Relaxed structures: ScGaAl2O6

In ScGaAl2O6, every Ga atom was replaced by Y, In, Lu or Bi. Each began in the structure of ScGaAl2O6, and the atoms and the lattice relaxed within its symmetry.

ScInAl2O6 (R3), relaxed in PBE (VASP):
{"group": "R3", "cell": {"a": 5.105, "c": 14.081}, "sites": [["Al", "3a", 0, 0, 0.1546], ["Al", "3a", 0, 0, 0.8465], ["In", "3a", 0, 0, 0.3652], ["O", "9b", 0.0179, 0.6274, 0.4228], ["O", "9b", 0.0367, 0.3506, 0.9088], ["Sc", "3a", 0, 0, 0.639]]}

ScBiAl2O6 (R3), relaxed in PBE (VASP):
{"group": "R3", "cell": {"a": 5.216, "c": 14.369}, "sites": [["Al", "3a", 0, 0, 0.1556], ["Al", "3a", 0, 0, 0.8438], ["Bi", "3a", 0, 0, 0.6244], ["O", "9b", 0.0095, 0.3182, 0.7608], ["O", "9b", 0.0911, 0.7426, 0.9106], ["Sc", "3a", 0, 0, 0.3618]]}

ScLuAl2O6 (R3), held on the lattice of ScGaAl2O6, relaxed in PBE (VASP):
{"group": "R3", "cell": {"a": 5.001, "c": 13.674}, "sites": [["Al", "3a", 0, 0, 0.1539], ["Al", "3a", 0, 0, 0.8459], ["Lu", "3a", 0, 0, 0.6321], ["O", "9b", 0.0177, 0.3729, 0.4232], ["O", "9b", 0.0645, 0.7153, 0.9122], ["Sc", "3a", 0, 0, 0.362]]}
